Relaxed structures: Co3CuAl4

In Co3CuAl4, every Cu atom was replaced by Ni, Ag or Au. Each began in the structure of Co3CuAl4, and the atoms and the lattice relaxed within its symmetry.

Co3NiAl4 (P3m1), spin-polarized, relaxed in rVV10:
{"group": "P3m1", "cell": {"a": 2.702, "c": 16.439}, "sites": [["Al", "1a", 0, 0, 0.2716], ["Al", "1a", 0, 0, 0.9789], ["Al", "1b", "1/3", "2/3", 0.1253], ["Al", "1b", "1/3", "2/3", 0.6246], ["Co", "1a", 0, 0, 0.7445], ["Co", "1c", "2/3", "1/3", 0.3876], ["Co", "1c", "2/3", "1/3", 0.86], ["Ni", "1a", 0, 0, 0.5074]]}

Co3AgAl4 (P3m1), spin-polarized, relaxed in rVV10:
{"group": "P3m1", "cell": {"a": 2.778, "c": 16.789}, "sites": [["Ag", "1a", 0, 0, 0.5041], ["Al", "1a", 0, 0, 0.2601], ["Al", "1a", 0, 0, 0.9807], ["Al", "1b", "1/3", "2/3", 0.1203], ["Al", "1b", "1/3", "2/3", 0.6423], ["Co", "1a", 0, 0, 0.756], ["Co", "1c", "2/3", "1/3", 0.369], ["Co", "1c", "2/3", "1/3", 0.8675]]}

Co3AuAl4 (P3m1), spin-polarized, relaxed in rVV10:
{"group": "P3m1", "cell": {"a": 2.803, "c": 16.645}, "sites": [["Al", "1a", 0, 0, 0.2605], ["Al", "1a", 0, 0, 0.9801], ["Al", "1b", "1/3", "2/3", 0.1203], ["Al", "1b", "1/3", "2/3", 0.6422], ["Au", "1a", 0, 0, 0.5055], ["Co", "1a", 0, 0, 0.7549], ["Co", "1c", "2/3", "1/3", 0.3695], ["Co", "1c", "2/3", "1/3", 0.867]]}

Co3AgAl4 (P3m1), held on the lattice of Co3CuAl4, spin-polarized, relaxed in r2SCAN+rVV10:
{"group": "P3m1", "cell": {"a": 2.678, "c": 16.62}, "sites": [["Ag", "1a", 0, 0, 0.5035], ["Al", "1a", 0, 0, 0.2596], ["Al", "1a", 0, 0, 0.9832], ["Al", "1b", "1/3", "2/3", 0.1213], ["Al", "1b", "1/3", "2/3", 0.6395], ["Co", "1a", 0, 0, 0.7562], ["Co", "1c", "2/3", "1/3", 0.3707], ["Co", "1c", "2/3", "1/3", 0.8661]]}

Co3AgAl4 (P3m1), held on the lattice of Co3CuAl4, spin-polarized, relaxed in rVV10:
{"group": "P3m1", "cell": {"a": 2.718, "c": 16.531}, "sites": [["Ag", "1a", 0, 0, 0.5038], ["Al", "1a", 0, 0, 0.2589], ["Al", "1a", 0, 0, 0.9823], ["Al", "1b", "1/3", "2/3", 0.1205], ["Al", "1b", "1/3", "2/3", 0.6417], ["Co", "1a", 0, 0, 0.7556], ["Co", "1c", "2/3", "1/3", 0.3686], ["Co", "1c", "2/3", "1/3", 0.8686]]}
